Relaxed structures: Sc2GeSe4

One point defect at a time was put into Sc2GeSe4: Se vacancy (site 1 of 4); Ge-on-Se antisite (site 2 of 4); Li interstitial. The perfect cell has 28 atoms. Its lattice was held, and the atoms relaxed.

A neutral Se vacancy (site 1 of 4) in Sc2GeSe4 (R3m), 28-atom cell, relaxed in r2SCAN+rVV10:
{"group": "R3m", "cell": {"a": 7.616, "c": 40.72}, "sites": [["Ge", "3a", 0, 0, 0.4276], ["Ge", "9b", 0.1777, 0.3555, 0.7658], ["Sc", "3a", 0, 0, 0.577], ["Sc", "3a", 0, 0, 0.9969], ["Sc", "9b", 0.167, 0.334, 0.9109], ["Sc", "9b", 0.1674, 0.3348, 0.331], ["Se", "3a", 0, 0, 0.2884], ["Se", "3a", 0, 0, 0.7012], ["Se", "3a", 0, 0, 0.8772], ["Se", "9b", 0.0005, 0.5002, 0.6989], ["Se", "9b", 0.0008, 0.5004, 0.8769], ["Se", "9b", 0.0013, 0.5006, 0.2882], ["Se", "9b", 0.1687, 0.3374, 0.4609]]}

A neutral Se vacancy (site 1 of 4) in Sc2GeSe4 (R3m), 28-atom cell, relaxed in rVV10:
{"group": "R3m", "cell": {"a": 7.731, "c": 40.504}, "sites": [["Ge", "3a", 0, 0, 0.5712], ["Ge", "9b", 0.02, 0.51, 0.5668], ["Sc", "3a", 0, 0, 0.0029], ["Sc", "3a", 0, 0, 0.4244], ["Sc", "9b", 0.0007, 0.5004, 0.4236], ["Sc", "9b", 0.0014, 0.5007, 0.0023], ["Se", "3a", 0, 0, 0.1244], ["Se", "3a", 0, 0, 0.2982], ["Se", "3a", 0, 0, 0.7121], ["Se", "9b", 0.0035, 0.5018, 0.8701], ["Se", "9b", 0.167, 0.3339, 0.6337], ["Se", "9b", 0.1672, 0.3344, 0.4582], ["Se", "9b", 0.1673, 0.3346, 0.0456]]}

A neutral Ge-on-Se antisite (site 2 of 4) in Sc2GeSe4 (R3m), 28-atom cell, relaxed in r2SCAN+rVV10:
{"group": "R3m", "cell": {"a": 7.616, "c": 40.72}, "sites": [["Ge", "3a", 0, 0, 0.3703], ["Ge", "3a", 0, 0, 0.9353], ["Ge", "9b", 0.001, 0.5005, 0.9332], ["Sc", "3a", 0, 0, 0.0752], ["Sc", "3a", 0, 0, 0.4971], ["Sc", "9b", 0.0006, 0.5003, 0.077], ["Sc", "9b", 0.1669, 0.3339, 0.8297], ["Se", "3a", 0, 0, 0.1979], ["Se", "3a", 0, 0, 0.6329], ["Se", "3a", 0, 0, 0.7866], ["Se", "9b", 0.1671, 0.3343, 0.709], ["Se", "9b", 0.1672, 0.3344, 0.1206], ["Se", "9b", 0.1673, 0.3347, 0.5313], ["Se", "9b", 0.1691, 0.3383, 0.9674]]}

A neutral Ge-on-Se antisite (site 2 of 4) in Sc2GeSe4 (R3m), 28-atom cell, relaxed in rVV10:
{"group": "R3m", "cell": {"a": 7.731, "c": 40.504}, "sites": [["Ge", "3a", 0, 0, 0.0646], ["Ge", "3a", 0, 0, 0.6314], ["Ge", "9b", 0.1669, 0.3338, 0.4006], ["Sc", "3a", 0, 0, 0.5023], ["Sc", "3a", 0, 0, 0.9256], ["Sc", "9b", 0.0006, 0.5003, 0.5032], ["Sc", "9b", 0.1669, 0.3338, 0.257], ["Se", "3a", 0, 0, 0.2134], ["Se", "3a", 0, 0, 0.3665], ["Se", "3a", 0, 0, 0.8011], ["Se", "9b", 0.0009, 0.5004, 0.6253], ["Se", "9b", 0.0014, 0.5007, 0.2127], ["Se", "9b", 0.0016, 0.5008, 0.8009], ["Se", "9b", 0.0063, 0.5032, 0.3653]]}

A neutral Li interstitial in Sc2GeSe4 (R3m), 28-atom cell, relaxed in r2SCAN+rVV10:
{"group": "R3m", "cell": {"a": 7.616, "c": 40.72}, "sites": [["Ge", "3a", 0, 0, 0.9275], ["Ge", "9b", 0.17, 0.3399, 0.2639], ["Li", "3a", 0, 0, 0.0035], ["Sc", "3a", 0, 0, 0.0808], ["Sc", "3a", 0, 0, 0.4975], ["Sc", "9b", 0.0001, 0.5, 0.4971], ["Sc", "9b", 0.0032, 0.5016, 0.0779], ["Se", "3a", 0, 0, 0.1987], ["Se", "3a", 0, 0, 0.3765], ["Se", "3a", 0, 0, 0.6317], ["Se", "3a", 0, 0, 0.7875], ["Se", "9b", 0.0037, 0.5018, 0.6298], ["Se", "9b", 0.167, 0.3341, 0.5323], ["Se", "9b", 0.1679, 0.3358, 0.1216], ["Se", "9b", 0.1686, 0.3371, 0.7109]]}

A neutral Li interstitial in Sc2GeSe4 (R3m), 28-atom cell, relaxed in rVV10:
{"group": "R3m", "cell": {"a": 7.731, "c": 40.504}, "sites": [["Ge", "3a", 0, 0, 0.5726], ["Ge", "9b", 0.0072, 0.5036, 0.5693], ["Li", "3a", 0, 0, 0.4974], ["Sc", "3a", 0, 0, 0.0022], ["Sc", "3a", 0, 0, 0.4198], ["Sc", "9b", 0, 0.5, 0.0025], ["Sc", "9b", 0.1684, 0.3368, 0.7563], ["Se", "3a", 0, 0, 0.1248], ["Se", "3a", 0, 0, 0.3004], ["Se", "3a", 0, 0, 0.7126], ["Se", "3a", 0, 0, 0.8669], ["Se", "9b", 0.0005, 0.5003, 0.3002], ["Se", "9b", 0.0026, 0.5013, 0.7119], ["Se", "9b", 0.0035, 0.5018, 0.1236], ["Se", "9b", 0.1681, 0.3362, 0.2025]]}
